Crystal record: LaScAgGa (F-43m)

The starting structure is a calculated one from the Alexandria database (agm001348384).

Method
Structure relaxed by r2SCAN in our DFT code. Also run on that structure: the hybrid HSE06 (our DFT code). Relaxed separately: PBEsol (our DFT code) and the machine-learned potential PET-MAD-S 1.6.

Computing times, on virtual CPUs of a shared AMD EPYC server
Method | k-points | One run
r2SCAN (our DFT code) | 9×9×9 | 28 s on 1 CPU
r2SCAN (VASP) | 9×9×9 | not given
PBEsol (our DFT code) | 9×9×9 | 18 s on 1 CPU
r2SCAN+SOC (our DFT code) | 9×9×9 | 42 s on 1 CPU
TM (VASP) | 9×9×9 | not given
HISS (our DFT code) | 9×9×9 | 31 s on 8 CPUs
HSE06 (our DFT code) | 9×9×9 | 32 s on 8 CPUs
PET-MAD-S 1.6 | n/a | under 1 s on 1 CPU
One run is the wall time to compute the 4-atom cell from scratch, at fixed geometry with those k-points, plus any analysis of its bands, orbitals and charges, which differs between methods.

The Fermi velocity is from interpolated bands, which at times puts it 10 to 20% too low. HSE06 tends to make a metal's bands too wide and its moments too large, so a GGA is often nearer to measurement. The density of states is a broadened average over interpolated bands, and can be 20% or more from the value at the Fermi level itself.

Structure
The crystal is cubic (F-43m). Its primitive cell in fractional coordinates:
a, b, c = 5.12, 5.12, 5.12 Å; α, β, γ = 60°, 60°, 60°
Sc 0.5 0.5 0.5
Ga 0.25 0.25 0.25
Ag 0.75 0.75 0.75
La 0 0 0

Properties
Property | Method and value
Formation energy (eV/atom) | r2SCAN gives −0.417, PBEsol gives −0.378, PET-MAD-S 1.6 gives −0.423
Volume per atom (Å³) | r2SCAN gives 23.73, PBEsol gives 22.86, PET-MAD-S 1.6 gives 23.53
Bulk modulus (GPa) | PBEsol gives 70
Density of states at E_F (states/eV per atom) | r2SCAN gives 0.84, HSE06 gives 0.59, PBEsol gives 1.09
Shear modulus (GPa) | PBEsol gives 19
Debye temperature from elasticity (K) | PBEsol gives 199
Highest phonon at Γ (cm⁻¹) | PBEsol gives 156, PET-MAD-S 1.6 gives 134
Mean Fermi velocity (10⁵ m/s) | r2SCAN gives 2.4, HSE06 gives 3.5, PBEsol gives 1.9

It has no band gap in r2SCAN, and the states at the Fermi level are mainly Sc d and La d. It has none in HISS or HSE06 either.

Stability
At 0 K, PBEsol finds no imaginary vibration at the zone centre, though PET-MAD-S 1.6 finds almost no stiffness against one strain.